Relaxed structures from a DFT study of Ti on Si's site in HfSiO4 (I41/amd)

They can include metastable forms and reference structures, such as a clean host or a free molecule. Learned potentials proposed many of the starting structures, and made any amorphous part.

A periodic cell (Hf16O64Si15Ti, charge +1, net moment 1 μB), relaxed in HSE06:
96
Lattice="6.5812 -6.5812 5.9708 6.5812 6.5812 5.9708 -6.5812 -6.5812 5.9708" pbc="T T T"
O -1.207 -1.621 2.641
O 1.207 -1.617 2.641
Si -0.001 -1.631 3.728
Hf 3.341 1.645 3.779
O 3.299 -0.438 4.15
O 3.304 -2.867 4.156
O 0.001 -2.851 4.793
O -0.001 -0.417 4.802
Hf 0.001 -4.935 5.227
Si 3.292 -1.647 5.227
O -2.093 -4.933 5.639
O 2.097 -4.933 5.639
O -4.532 -4.97 5.682
O 4.539 -4.972 5.689
O 2.09 1.643 5.698
O 4.519 1.641 5.656
O 2.077 -1.645 6.297
O 4.504 -1.636 6.298
Si -3.289 -4.941 6.734
Si 3.291 -4.941 6.736
Hf 0.002 -1.651 6.713
Hf 6.581 -1.607 6.679
Si 3.31 1.643 6.744
Hf 6.581 4.836 6.661
O 6.578 -6.239 7.007
O 6.585 -3.646 6.999
O 0.002 -6.142 7.116
O 0.001 -3.727 7.116
O 6.582 0.433 7.137
O 6.582 2.835 7.14
O -3.291 -6.15 7.807
O 3.291 -6.151 7.809
O -3.3 -3.727 7.802
O 3.3 -3.726 7.802
O 3.319 0.431 7.817
O 3.329 2.861 7.812
Hf -3.281 -8.223 8.213
Hf 3.282 -8.225 8.212
Si 0.001 -4.933 8.196
Ti 6.581 -4.887 8.242
Hf 3.294 -1.651 8.209
Si 6.582 1.629 8.223
O -1.213 -8.198 8.602
O 1.214 -8.198 8.602
O -1.214 -1.672 8.605
O 1.215 -1.672 8.605
O 5.37 -1.663 8.625
O 7.795 -1.662 8.625
O -1.202 -4.938 9.281
O 1.202 -4.938 9.282
O 5.373 1.641 9.299
O 7.791 1.64 9.298
O 5.289 -4.918 9.414
O 7.873 -4.922 9.413
Si 0 -8.206 9.671
Hf 3.24 -4.935 9.749
Si 0 -1.659 9.673
Si 6.582 -1.647 9.699
Hf 3.307 1.636 9.702
Hf 9.857 1.636 9.702
O 3.279 -9.447 10.126
O 3.284 -7.019 10.121
O 3.272 -2.859 10.127
O 9.891 -2.86 10.127
O 3.288 -0.433 10.121
O 9.878 -0.432 10.122
O 0.001 -9.428 10.715
O 0 -0.442 10.724
O 0.001 -7.005 10.764
O 0 -2.875 10.761
O 6.582 -2.862 10.78
O 6.582 -0.432 10.775
Hf 0.004 -11.497 11.116
Si 3.291 -8.229 11.197
Hf -0.001 -4.951 11.188
Si 3.288 -1.644 11.195
Si 9.875 -1.645 11.194
Hf 6.582 -4.931 11.266
O 2.062 -4.941 11.626
O 4.492 -4.937 11.669
O 2.079 -8.217 12.27
O 4.505 -8.226 12.268
O 2.072 -1.641 12.269
O 4.498 -1.649 12.272
O 8.666 -1.649 12.271
O 11.092 -1.642 12.268
Si 3.271 -4.937 12.715
Hf 6.583 -1.636 12.672
O 6.581 -6.153 13.118
O 6.581 -3.714 13.116
O 3.264 -6.149 13.788
O 3.252 -3.72 13.783
Hf 3.289 -8.234 14.182
Si 6.582 -4.933 14.18
O 5.362 -4.926 15.249
O 7.802 -4.927 15.248

A periodic cell (Hf16O64Si15Ti, charge +2), relaxed in DD-RSH-CAM:
96
Lattice="6.5812 -6.5812 5.9708 6.5812 6.5812 5.9708 -6.5812 -6.5812 5.9708" pbc="T T T"
O 1.162 -1.547 2.642
O -1.238 -1.735 2.664
Si -0.037 -1.591 3.736
Hf 3.356 1.673 3.891
O 3.255 -2.835 4.124
O 3.288 -0.424 4.189
O 0.015 -2.808 4.812
O -0.044 -0.38 4.819
Hf 0.028 -4.911 5.226
Si 3.274 -1.649 5.235
O -2.136 -4.943 5.642
O 4.465 -4.895 5.614
O 2.075 -4.903 5.662
O 4.553 1.662 5.7
O 2.158 1.639 5.782
O -4.672 -5.021 5.933
O 4.483 -1.667 6.303
O 2.081 -1.648 6.325
Si -3.266 -4.933 6.746
Si 3.291 -4.928 6.722
Hf -0.013 -1.636 6.723
Hf 6.563 -1.61 6.703
Hf 6.538 4.817 6.702
Si 3.379 1.644 6.802
O 6.643 -3.657 7.044
O 6.326 -6.217 7.05
O -0.031 -6.109 7.122
O -0.033 -3.714 7.13
O 6.595 0.441 7.147
O 6.612 2.817 7.141
O 3.25 -6.131 7.802
Ti 7.519 -4.937 7.848
O 3.337 -3.759 7.845
O -3.428 -3.73 7.811
O -3.495 -6.083 7.876
O 3.373 0.437 7.853
O 3.348 2.848 7.857
Hf -3.319 -8.241 8.216
Hf 3.27 -8.224 8.218
Si -0.042 -4.915 8.197
Hf 3.286 -1.652 8.23
Si 6.603 1.627 8.23
O 5.943 -5.767 8.328
O -1.236 -8.164 8.608
O 1.182 -8.178 8.612
O 1.196 -1.651 8.64
O 7.781 -1.658 8.65
O -1.215 -1.629 8.628
O 5.365 -1.641 8.63
O -1.232 -4.924 9.275
O 1.161 -4.921 9.286
O 5.403 1.653 9.309
O 7.807 1.65 9.293
O 7.867 -4.756 9.578
Si -0.027 -8.176 9.676
Hf 3.134 -4.946 9.681
Si 6.563 -1.655 9.712
Si -0.014 -1.627 9.71
Hf 3.339 1.642 9.684
Hf 9.859 1.661 9.676
O 3.292 -7.026 10.107
O 3.276 -2.853 10.13
O 9.905 -2.825 10.138
O 3.244 -0.422 10.147
O 9.857 -0.41 10.119
O 3.222 -9.462 10.171
O -0.038 -9.397 10.72
O -0.017 -6.987 10.77
O -0.022 -2.857 10.776
O 6.495 -2.861 10.796
O -0.019 -0.425 10.792
O 6.576 -0.435 10.782
Hf -0.105 -11.445 11.093
Si 3.27 -8.224 11.205
Hf 0.019 -4.941 11.216
Si 3.254 -1.639 11.206
Si 9.854 -1.617 11.2
Hf 6.712 -4.907 11.338
O 4.538 -4.929 11.47
O 2.11 -4.94 11.592
O 2.068 -8.175 12.278
O 4.478 -8.242 12.278
O 2.046 -1.656 12.281
O 4.451 -1.584 12.291
O 8.644 -1.646 12.267
O 11.048 -1.642 12.286
Si 3.365 -4.925 12.626
Hf 6.554 -1.606 12.679
O 6.624 -6.12 13.144
O 6.618 -3.71 13.139
O 3.352 -6.115 13.723
O 3.334 -3.722 13.71
Hf 3.278 -8.181 14.184
Si 6.622 -4.915 14.209
O 5.379 -4.906 15.234
O 7.807 -4.917 15.307

A periodic cell (Hf16O64Si15Ti), relaxed in DD-RSH-CAM:
96
Lattice="6.5812 -6.5812 5.9708 6.5812 6.5812 5.9708 -6.5812 -6.5812 5.9708" pbc="T T T"
O -1.205 -1.632 2.655
O 1.205 -1.632 2.656
Si 0 -1.644 3.728
Hf 3.321 1.644 3.772
O 3.293 -2.849 4.153
O 3.303 -0.44 4.154
O 0.001 -2.851 4.802
O 0 -0.441 4.809
Hf -0.001 -4.936 5.224
Si 3.292 -1.645 5.225
O -4.496 -4.937 5.641
O -2.086 -4.937 5.649
O 2.086 -4.937 5.647
O 4.495 -4.937 5.639
O 2.097 1.645 5.703
O 4.508 1.645 5.658
O 2.087 -1.644 6.298
O 4.497 -1.634 6.297
Si -3.293 -4.937 6.722
Si 3.293 -4.937 6.721
Hf -0.001 -1.654 6.705
Hf 6.583 -1.615 6.676
Si 3.31 1.644 6.747
Hf 6.583 4.904 6.678
O 6.58 -6.218 7.003
O 6.581 -3.655 7.004
O 0.001 -6.139 7.126
O 0.001 -3.735 7.126
O 6.581 0.446 7.139
O 6.581 2.844 7.139
O -3.304 -6.142 7.794
O 3.305 -6.141 7.794
O -3.305 -3.732 7.795
O 3.305 -3.732 7.795
O 3.316 0.437 7.815
O 3.316 2.852 7.815
Hf -3.296 -8.223 8.209
Hf 3.296 -8.223 8.214
Si 0 -4.937 8.203
Ti 6.582 -4.937 8.21
Hf 3.296 -1.651 8.211
Si 6.582 1.645 8.218
O -1.208 -8.202 8.606
O 1.208 -8.201 8.605
O -1.207 -1.673 8.606
O 1.207 -1.673 8.605
O 5.377 -1.661 8.626
O 7.786 -1.66 8.627
O -1.198 -4.936 9.282
O 1.199 -4.936 9.281
O 5.379 1.644 9.293
O 7.783 1.644 9.295
O 5.3 -4.936 9.416
O 7.863 -4.938 9.417
Si 0 -8.209 9.672
Hf 3.26 -4.937 9.746
Si 0 -1.665 9.673
Si 6.581 -1.649 9.699
Hf 3.299 1.645 9.716
Hf 9.863 1.645 9.71
O 3.289 -9.431 10.124
O 3.279 -7.021 10.125
O 3.279 -2.853 10.124
O 9.884 -2.852 10.124
O 3.289 -0.442 10.123
O 9.875 -0.443 10.123
O -0.001 -9.421 10.717
O 0 -0.452 10.717
O -0.001 -7.01 10.761
O 0 -2.863 10.762
O 6.582 -2.852 10.78
O 6.582 -0.442 10.774
Hf 0.002 -11.518 11.147
Si 3.29 -8.226 11.195
Hf 0.002 -4.938 11.197
Hf 6.58 -4.938 11.244
Si 3.289 -1.647 11.195
Si 9.873 -1.648 11.196
O 2.073 -4.937 11.63
O 4.485 -4.937 11.675
O 2.084 -8.215 12.266
O 4.495 -8.225 12.267
O 2.085 -1.658 12.266
O 11.078 -1.658 12.268
O 4.494 -1.648 12.267
O 8.669 -1.648 12.269
Si 3.272 -4.937 12.719
Hf 6.58 -1.638 12.679
O 6.582 -6.146 13.115
O 6.582 -3.728 13.114
O 3.265 -6.145 13.786
O 3.265 -3.729 13.785
Hf 3.285 -8.232 14.177
Si 6.581 -4.937 14.181
O 5.372 -4.937 15.248
O 7.791 -4.937 15.247

A periodic cell (Hf16O64Si15Ti, charge -1, net moment 1 μB), relaxed in DD-RSH-CAM:
96
Lattice="6.5812 -6.5812 5.9708 6.5812 6.5812 5.9708 -6.5812 -6.5812 5.9708" pbc="T T T"
O -1.204 -1.617 2.653
O 1.206 -1.618 2.654
Si 0 -1.644 3.724
Hf 3.28 1.641 3.801
O 3.289 -2.852 4.152
O 3.309 -0.447 4.153
O 0 -2.861 4.789
O -0.002 -0.465 4.827
Hf 0.001 -4.941 5.223
Si 3.292 -1.648 5.223
O -4.476 -4.939 5.618
O 4.476 -4.942 5.619
O -2.079 -4.94 5.656
O 2.08 -4.941 5.657
O 4.516 1.641 5.668
O 2.106 1.642 5.76
O 2.089 -1.651 6.293
O 4.493 -1.633 6.293
Hf 6.581 -1.661 6.645
Hf 6.582 4.942 6.645
Si -3.296 -4.94 6.722
Si 3.297 -4.94 6.722
Hf 0 -1.658 6.699
Si 3.331 1.641 6.769
O 6.587 -6.233 6.881
O 6.576 -3.647 6.882
O 0 -6.14 7.12
O 0 -3.741 7.119
O 6.582 0.437 7.141
O 6.582 2.845 7.141
O -3.322 -6.146 7.792
O 3.324 -6.145 7.793
O -3.323 -3.736 7.793
O 3.322 -3.735 7.792
O 3.341 0.429 7.83
O 3.342 2.853 7.83
Hf -3.301 -8.22 8.209
Hf 3.302 -8.22 8.207
Si 0 -4.94 8.204
Ti 6.581 -4.941 8.209
Hf 3.301 -1.66 8.208
Si 6.582 1.641 8.212
O -1.211 -8.181 8.586
O 1.212 -8.18 8.587
O -1.212 -1.701 8.586
O 1.212 -1.701 8.587
O 5.376 -1.681 8.625
O 7.786 -1.682 8.623
O -1.204 -4.94 9.275
O 1.204 -4.94 9.275
O 5.382 1.641 9.297
O 7.781 1.641 9.297
O 5.288 -4.934 9.535
O 7.875 -4.947 9.535
Si 0 -8.191 9.648
Si 0 -1.69 9.647
Si 6.582 -1.656 9.694
Hf 3.298 1.641 9.718
Hf 9.865 1.64 9.719
Hf 3.302 -4.939 9.771
O 3.293 -9.432 10.122
O 3.275 -7.028 10.124
O 3.274 -2.852 10.124
O 9.888 -2.853 10.124
O 3.292 -0.448 10.123
O 9.87 -0.448 10.123
O 0.001 -9.416 10.657
O 0 -7.006 10.749
O 0 -2.875 10.749
O 0 -0.465 10.656
O 6.584 -2.835 10.798
O 6.581 -0.439 10.76
Hf 0 -11.522 11.141
Si 3.289 -8.229 11.194
Hf 0 -4.94 11.193
Hf 6.582 -4.94 11.246
Si 3.29 -1.651 11.194
Si 9.874 -1.651 11.194
O 2.066 -4.94 11.638
O 4.476 -4.941 11.731
O 2.088 -8.215 12.263
O 4.492 -8.233 12.265
O 2.089 -1.667 12.264
O 11.075 -1.666 12.263
O 4.493 -1.648 12.264
O 8.671 -1.647 12.265
Si 3.251 -4.941 12.74
Hf 6.582 -1.642 12.669
O 6.582 -6.161 13.126
O 6.582 -3.72 13.126
O 3.239 -6.152 13.801
O 3.24 -3.729 13.801
Hf 3.28 -8.242 14.18
Si 6.582 -4.94 14.179
O 5.361 -4.94 15.231
O 7.802 -4.94 15.231

A periodic cell (Hf16O64Si15Ti, charge -2, net moment 2 μB), relaxed in DD-RSH-CAM:
96
Lattice="6.5812 -6.5812 5.9708 6.5812 6.5812 5.9708 -6.5812 -6.5812 5.9708" pbc="T T T"
O -1.215 -1.609 2.654
O 1.202 -1.614 2.655
Si -0.007 -1.633 3.716
Hf 3.243 1.645 3.817
O 3.284 -2.846 4.154
O 3.307 -0.446 4.152
O -0.008 -2.858 4.779
O -0.006 -0.474 4.838
Hf -0.006 -4.936 5.22
Si 3.286 -1.643 5.221
O -4.466 -4.935 5.6
O 4.458 -4.936 5.606
O -2.083 -4.936 5.664
O 2.073 -4.936 5.661
O 4.517 1.646 5.675
O 2.11 1.645 5.804
O 2.083 -1.647 6.288
O 4.483 -1.622 6.289
Hf 6.575 -1.681 6.622
Hf 6.575 4.973 6.622
Si -3.31 -4.936 6.724
Si 3.297 -4.936 6.725
Hf -0.007 -1.65 6.691
O 6.585 -6.253 6.801
O 6.584 -3.619 6.801
Si 3.343 1.645 6.785
O -0.006 -6.134 7.11
O -0.006 -3.738 7.11
O 6.574 0.441 7.145
O 6.574 2.85 7.145
O -3.333 -6.145 7.785
O 3.316 -6.144 7.787
O -3.332 -3.727 7.786
O 3.316 -3.727 7.787
O 3.356 0.431 7.842
O 3.356 2.86 7.841
Hf -3.316 -8.209 8.206
Hf 3.301 -8.208 8.207
Si -0.008 -4.936 8.201
Ti 6.565 -4.936 8.206
Hf 3.301 -1.663 8.206
Si 6.575 1.646 8.21
O -1.222 -8.152 8.569
O 1.208 -8.154 8.569
O -1.222 -1.721 8.569
O 1.208 -1.718 8.57
O 5.366 -1.681 8.625
O 7.784 -1.677 8.626
O -1.213 -4.936 9.266
O 1.196 -4.936 9.268
O 5.376 1.646 9.301
O 7.772 1.646 9.302
Si -0.008 -8.166 9.625
O 5.254 -4.937 9.613
O 7.888 -4.935 9.607
Si -0.008 -1.705 9.626
Si 6.574 -1.658 9.687
Hf 3.29 1.646 9.721
Hf 9.86 1.646 9.721
Hf 3.317 -4.936 9.793
O 3.287 -9.427 10.123
O 3.259 -7.027 10.123
O 3.26 -2.845 10.122
O 9.888 -2.844 10.123
O 3.286 -0.445 10.123
O 9.865 -0.444 10.124
O -0.01 -9.4 10.605
O -0.011 -0.471 10.605
O -0.007 -6.992 10.736
O -0.007 -2.88 10.736
O 6.573 -0.433 10.749
O 6.575 -2.817 10.809
Hf -0.003 -11.517 11.158
Si 3.282 -8.224 11.191
Hf -0.008 -4.936 11.192
Hf 6.573 -4.936 11.223
Si 3.282 -1.647 11.191
Si 9.867 -1.647 11.191
O 2.049 -4.936 11.647
O 4.457 -4.935 11.78
O 2.085 -8.202 12.259
O 4.485 -8.227 12.259
O 2.085 -1.67 12.259
O 11.064 -1.668 12.261
O 4.484 -1.644 12.259
O 8.665 -1.644 12.259
Hf 6.574 -1.64 12.661
Si 3.222 -4.936 12.758
O 6.575 -6.162 13.132
O 6.575 -3.71 13.131
O 3.209 -6.151 13.814
O 3.209 -3.721 13.814
Hf 3.265 -8.244 14.175
Si 6.574 -4.936 14.177
O 5.347 -4.935 15.222
O 7.801 -4.936 15.222

A periodic cell (Hf16O64Si15Ti, charge +1, net moment 1 μB), relaxed in DD-RSH-CAM:
96
Lattice="6.5812 -6.5812 5.9708 6.5812 6.5812 5.9708 -6.5812 -6.5812 5.9708" pbc="T T T"
O -1.195 -1.628 2.637
O 1.196 -1.626 2.636
Si 0.001 -1.635 3.726
Hf 3.349 1.646 3.777
O 3.304 -2.858 4.156
O 3.296 -0.444 4.153
O 0.001 -2.845 4.795
O 0 -0.424 4.799
Hf 0.001 -4.931 5.231
Si 3.291 -1.649 5.226
O -2.108 -4.934 5.642
O 2.111 -4.935 5.641
O -4.546 -4.982 5.689
O 4.549 -4.982 5.692
O 2.102 1.641 5.701
O 4.515 1.639 5.657
O 2.087 -1.645 6.299
O 4.499 -1.634 6.294
Si -3.302 -4.942 6.729
Si 3.304 -4.942 6.73
Hf 0.001 -1.656 6.709
Hf 6.582 -1.602 6.673
Si 3.314 1.642 6.747
Hf 6.582 4.772 6.669
O 6.581 -6.235 7.033
O 6.584 -3.643 6.979
O 0.001 -6.131 7.117
O 0.001 -3.733 7.121
O 6.582 0.431 7.141
O 6.582 2.806 7.141
O -3.315 -6.143 7.806
O 3.316 -6.143 7.807
O -3.308 -3.735 7.798
O 3.308 -3.735 7.798
O 3.32 0.438 7.818
O 3.331 2.85 7.813
Hf -3.288 -8.226 8.214
Hf 3.289 -8.226 8.213
Si 0 -4.934 8.196
Hf 3.294 -1.654 8.211
Si 6.582 1.612 8.23
Ti 6.581 -4.805 8.283
O -1.207 -8.192 8.594
O 1.208 -8.193 8.595
O -1.205 -1.664 8.611
O 1.206 -1.664 8.611
O 5.378 -1.671 8.627
O 7.786 -1.669 8.628
O -1.195 -4.941 9.279
O 1.195 -4.941 9.279
O 5.38 1.633 9.3
O 7.784 1.633 9.299
O 5.294 -4.897 9.42
O 7.869 -4.899 9.419
Si 0 -8.198 9.656
Hf 3.233 -4.935 9.748
Si 0.001 -1.65 9.681
Si 6.582 -1.644 9.701
Hf 3.308 1.637 9.709
Hf 9.855 1.637 9.709
O 3.279 -9.439 10.127
O 3.287 -7.025 10.124
O 3.265 -2.854 10.13
O 9.898 -2.854 10.13
O 3.284 -0.442 10.122
O 9.881 -0.442 10.122
O 0 -9.413 10.696
O 0.001 -0.448 10.742
O 0 -7.009 10.754
O 0 -2.874 10.758
O 6.582 -2.854 10.777
O 6.581 -0.438 10.774
Hf 0.001 -11.468 11.076
Si 3.292 -8.23 11.197
Hf 0.001 -4.958 11.18
Si 3.282 -1.645 11.196
Si 9.882 -1.645 11.196
Hf 6.582 -4.934 11.278
O 2.067 -4.943 11.628
O 4.48 -4.94 11.672
O 2.084 -8.215 12.265
O 4.496 -8.227 12.27
O 2.068 -1.645 12.265
O 4.484 -1.648 12.271
O 8.68 -1.648 12.271
O 11.096 -1.645 12.265
Si 3.268 -4.939 12.718
Hf 6.582 -1.628 12.666
O 6.582 -6.142 13.115
O 6.582 -3.722 13.11
O 3.263 -6.143 13.789
O 3.251 -3.731 13.784
Hf 3.288 -8.235 14.182
Si 6.582 -4.93 14.173
O 5.371 -4.924 15.239
O 7.793 -4.924 15.239
